Relaxed structures: Zn3SiGe2N6

In Zn3SiGe2N6, every Zn atom was replaced by Mg, Cd or Sn. Each began in the structure of Zn3SiGe2N6, and the atoms and the lattice relaxed within its symmetry.

Mg3SiGe2N6 (C2/m), relaxed in PBEsol (VASP):
{"group": "C2/m", "cell": {"a": 5.061, "b": 8.765, "c": 5.215, "beta": 108.92}, "sites": [["Ge", "4g", 0, 0.1664, 0], ["Mg", "2c", 0, 0, 0.5], ["Mg", "4h", 0, 0.3331, 0.5], ["N", "4i", 0.2489, 0.5, 0.7829], ["N", "8j", 0.2339, 0.3389, 0.2194], ["Si", "2b", 0, 0.5, 0]]}

Mg3SiGe2N6 (C2/m), relaxed in LDA (CP2K):
{"group": "C2/m", "cell": {"a": 5.023, "b": 8.698, "c": 5.184, "beta": 108.88}, "sites": [["Ge", "4g", 0, 0.1664, 0], ["Mg", "2c", 0, 0, 0.5], ["Mg", "4h", 0, 0.3332, 0.5], ["N", "4i", 0.2498, 0, 0.2155], ["N", "8j", 0.2337, 0.3386, 0.2177], ["Si", "2b", 0, 0.5, 0]]}

Cd3SiGe2N6 (C2/m), relaxed in PBEsol (VASP):
{"group": "C2/m", "cell": {"a": 5.184, "b": 8.979, "c": 5.752, "beta": 107.45}, "sites": [["Cd", "2c", 0, 0, 0.5], ["Cd", "4h", 0, 0.3335, 0.5], ["Ge", "4g", 0, 0.1663, 0], ["N", "4i", 0.2425, 0, 0.1867], ["N", "8j", 0.2223, 0.3399, 0.1886], ["Si", "2b", 0, 0.5, 0]]}

Cd3SiGe2N6 (C2/m), relaxed in LDA (CP2K):
{"group": "C2/m", "cell": {"a": 5.142, "b": 8.906, "c": 5.721, "beta": 107.38}, "sites": [["Cd", "2c", 0, 0, 0.5], ["Cd", "4h", 0, 0.3336, 0.5], ["Ge", "4g", 0, 0.1663, 0], ["N", "4i", 0.2414, 0, 0.1854], ["N", "8j", 0.2221, 0.3396, 0.1872], ["Si", "2b", 0, 0.5, 0]]}

Sn3SiGe2N6 (C2/m), relaxed in PBEsol (VASP):
{"group": "C2/m", "cell": {"a": 5.209, "b": 9.025, "c": 6.42, "beta": 105.69}, "sites": [["Ge", "4g", 0, 0.3333, 0], ["N", "4i", 0.1279, 0.5, 0.8423], ["N", "8j", 0.1074, 0.1597, 0.8426], ["Si", "2a", 0, 0, 0], ["Sn", "2d", 0, 0.5, 0.5], ["Sn", "4h", 0, 0.1666, 0.5]]}

Sn3SiGe2N6 (C2/m), relaxed in LDA (CP2K):
{"group": "C2/m", "cell": {"a": 5.159, "b": 8.938, "c": 6.348, "beta": 105.71}, "sites": [["Ge", "4g", 0, 0.3333, 0], ["N", "4i", 0.1269, 0.5, 0.842], ["N", "8j", 0.1076, 0.1601, 0.8422], ["Si", "2a", 0, 0, 0], ["Sn", "2d", 0, 0.5, 0.5], ["Sn", "4h", 0, 0.1667, 0.5]]}

Cd3SiGe2N6 (C2/m), held on the lattice of Zn3SiGe2N6, relaxed in r2SCAN (VASP):
{"group": "C2/m", "cell": {"a": 5.052, "b": 8.74, "c": 5.283, "beta": 108.45}, "sites": [["Cd", "2c", 0, 0, 0.5], ["Cd", "4h", 0, 0.3316, 0.5], ["Ge", "4g", 0, 0.1661, 0], ["N", "4i", 0.2435, 0, 0.1941], ["N", "8j", 0.2247, 0.3394, 0.1945], ["Si", "2b", 0, 0.5, 0]]}

Cd3SiGe2N6 (C2/m), held on the lattice of Zn3SiGe2N6, relaxed in PBEsol (VASP):
{"group": "C2/m", "cell": {"a": 5.047, "b": 8.747, "c": 5.275, "beta": 108.52}, "sites": [["Cd", "2c", 0, 0, 0.5], ["Cd", "4h", 0, 0.3316, 0.5], ["Ge", "4g", 0, 0.1661, 0], ["N", "4i", 0.2442, 0, 0.1946], ["N", "8j", 0.225, 0.3394, 0.1951], ["Si", "2b", 0, 0.5, 0]]}

Cd3SiGe2N6 (C2/m), held on the lattice of Zn3SiGe2N6, relaxed in LDA (CP2K):
{"group": "C2/m", "cell": {"a": 4.999, "b": 8.66, "c": 5.231, "beta": 108.49}, "sites": [["Cd", "2c", 0, 0, 0.5], ["Cd", "4h", 0, 0.3318, 0.5], ["Ge", "4g", 0, 0.1662, 0], ["N", "4i", 0.2429, 0, 0.1935], ["N", "8j", 0.225, 0.3391, 0.1939], ["Si", "2b", 0, 0.5, 0]]}
